Relaxed structures: Sr2OTe

In Sr2OTe, a fraction x of the Te atoms was replaced by Se. Every composition used one cell of 8 atoms with 2 of these sites, and the atoms and the lattice relaxed.

Sr2OTe (Cmcm), relaxed in HSE06 (VASP):
{"group": "Cmcm", "cell": {"a": 4.26, "b": 14.812, "c": 7.247}, "sites": [["O", "4c", 0, 0.1067, 0.25], ["Sr", "4a", 0, 0, 0], ["Sr", "4c", 0, 0.314, 0.75], ["Te", "4c", 0, 0.3697, 0.25]]}

Sr2OTe (Cmcm), relaxed in PBEsol (VASP):
{"group": "Cmcm", "cell": {"a": 4.232, "b": 14.646, "c": 7.154}, "sites": [["O", "4c", 0, 0.1085, 0.25], ["Sr", "4a", 0, 0, 0], ["Sr", "4c", 0, 0.3123, 0.75], ["Te", "4c", 0, 0.3704, 0.25]]}

Sr2OTe (Cmcm), relaxed in r2SCAN (VASP):
{"group": "Cmcm", "cell": {"a": 4.283, "b": 14.802, "c": 7.232}, "sites": [["O", "4c", 0, 0.1076, 0.25], ["Sr", "4a", 0, 0, 0], ["Sr", "4c", 0, 0.3133, 0.75], ["Te", "4c", 0, 0.3701, 0.25]]}

Sr2OTe (Cmcm), relaxed in GAM (VASP):
{"group": "Cmcm", "cell": {"a": 4.325, "b": 15.08, "c": 7.384}, "sites": [["O", "4c", 0, 0.1052, 0.25], ["Sr", "4a", 0, 0, 0], ["Sr", "4c", 0, 0.3155, 0.75], ["Te", "4c", 0, 0.3689, 0.25]]}

Sr4O2TeSe (Amm2), relaxed in PBEsol (VASP):
{"group": "Amm2", "cell": {"a": 7.052, "b": 4.17, "c": 14.298}, "sites": [["O", "2a", 0, 0, 0.1122], ["O", "2b", 0.5, 0, 0.8863], ["Se", "2b", 0.5, 0, 0.6246], ["Sr", "2a", 0, 0, 0.6924], ["Sr", "2b", 0.5, 0, 0.3023], ["Sr", "4c", 0.2576, 0, 0.004], ["Te", "2a", 0, 0, 0.3743]]}

Sr4O2TeSe (Amm2), relaxed in GAM (VASP):
{"group": "Amm2", "cell": {"a": 7.287, "b": 4.253, "c": 14.704}, "sites": [["O", "2a", 0, 0, 0.1092], ["O", "2b", 0.5, 0, 0.8899], ["Se", "2b", 0.5, 0, 0.6258], ["Sr", "2a", 0, 0, 0.6895], ["Sr", "2b", 0.5, 0, 0.3056], ["Sr", "4c", 0.2571, 0, 0.0039], ["Te", "2a", 0, 0, 0.3723]]}

Sr2OSe (Cmcm), unstable to distortion according to a learned potential, relaxed in HSE06 (VASP):
{"group": "Cmcm", "cell": {"a": 4.124, "b": 14.093, "c": 7.034}, "sites": [["O", "4c", 0, 0.1164, 0.25], ["Se", "4c", 0, 0.3783, 0.25], ["Sr", "4a", 0, 0, 0], ["Sr", "4c", 0, 0.2979, 0.75]]}

Sr2OSe (Cmcm), unstable to distortion according to a learned potential, relaxed in PBEsol (VASP):
{"group": "Cmcm", "cell": {"a": 4.102, "b": 13.96, "c": 6.938}, "sites": [["O", "4c", 0, 0.1181, 0.25], ["Se", "4c", 0, 0.3791, 0.25], ["Sr", "4a", 0, 0, 0], ["Sr", "4c", 0, 0.2963, 0.75]]}

Sr2OSe (Cmcm), unstable to distortion according to a learned potential, relaxed in r2SCAN (VASP):
{"group": "Cmcm", "cell": {"a": 4.141, "b": 14.098, "c": 7.005}, "sites": [["O", "4c", 0, 0.1173, 0.25], ["Se", "4c", 0, 0.3787, 0.25], ["Sr", "4a", 0, 0, 0], ["Sr", "4c", 0, 0.297, 0.75]]}

Sr2OSe (Cmcm), unstable to distortion according to a learned potential, relaxed in GAM (VASP):
{"group": "Cmcm", "cell": {"a": 4.176, "b": 14.332, "c": 7.175}, "sites": [["O", "4c", 0, 0.1147, 0.25], ["Se", "4c", 0, 0.3774, 0.25], ["Sr", "4a", 0, 0, 0], ["Sr", "4c", 0, 0.2993, 0.75]]}
